Crystal record: Y7Ni2Te2 (Imm2)

The starting structure is a calculated one, made by putting other elements into a structure from the Materials Project or the Crystallography Open Database and relaxing it with the learned potential PET-OMat.

Method
We optimised the atoms and lattice with plane-wave r2SCAN in our DFT code, keeping the symmetry. For comparison we relaxed it with the hybrid HSE06 (our DFT code), PBEsol (our DFT code) and the machine-learned potential PET-OMat-S.

Computing times, on virtual CPUs of a shared AMD EPYC server
Method | k-points | One run
r2SCAN (our DFT code) | 8×8×8 | 2.5 min on 2 CPUs
r2SCAN (VASP) | 8×8×8 | not given
PBEsol (our DFT code) | 8×8×8 | 3.5 min on 1 CPU
r2SCAN+rVV10 (our DFT code) | 8×8×8 | 2.9 min on 6 CPUs
HISS (our DFT code) | 8×8×8 | 2.3 min on 16 CPUs
HSE06 (our DFT code) | 8×8×8 | 2.5 min on 16 CPUs
PET-OMat-S | n/a | under 1 s on 1 CPU
PBEsol+DMFT (w2dynamics) | 10×10×10 | not given
One run is the wall time to compute the 11-atom cell from scratch, at fixed geometry with those k-points, plus any analysis of its bands, orbitals and charges, which differs between methods. DMFT's k-points and times are for primitive cells, which can have fewer atoms, and one run covers its bands and all the iterations of its loop.

The properties listed below are for a state with no moment on Ni. HSE06 tends to make a metal's bands too wide and its moments too large, so a GGA is often nearer to measurement. The density of states is a broadened average over interpolated bands, and can be 20% or more from the value at the Fermi level itself. The k-mesh alone can make changes of about 3% in the density of states, so its trend here is hardly resolved.

Structure
data_Y7Ni2Te2
_symmetry_space_group_name_H-M 'Imm2'
_symmetry_Int_Tables_number 44
_cell_length_a 3.885
_cell_length_b 15.616
_cell_length_c 9.657
_cell_angle_alpha 90
_cell_angle_beta 90
_cell_angle_gamma 90
loop_
_atom_site_label
_atom_site_fract_x
_atom_site_fract_y
_atom_site_fract_z
Ni1 0 0.2391 0.925
Y1 0 0 0.0025
Y2 0 0.1309 0.4153
Y3 0 0.3132 0.6175
Y4 0 0.3553 0.2712
Te1 0 0 0.6632
Te2 0.5 0 0.2608

Stability
At 0 K, PET-OMat-S finds no imaginary vibration in a supercell of 44 atoms.

Properties
Formation energy (eV/atom): r2SCAN gives −0.759, HSE06 gives −0.779, PBEsol gives −0.702, PET-OMat-S gives −0.688
Volume per atom (Å³): r2SCAN gives 26.63, HSE06 gives 26.59, PBEsol gives 25.43, PET-OMat-S gives 26.46
Bulk modulus (GPa): PET-OMat-S gives 59
Density of states within 0.4 eV of E_F (states/eV per atom): r2SCAN gives 0.83, HSE06 gives 0.64, PBEsol gives 0.91

It has no band gap in r2SCAN. It has none in HISS or HSE06 either. Dynamical mean-field theory (PBEsol+DMFT in w2dynamics; U = 8.5 eV and J = 0.93 eV on Ni d; a static U of 2 eV on Te p) describes the paramagnet at 600 K. Such results depend on U and J, and some true Mott insulators stay metals. The paramagnet is a Fermi liquid. It has a mass enhancement of 1.0 and no large unscreened d moment.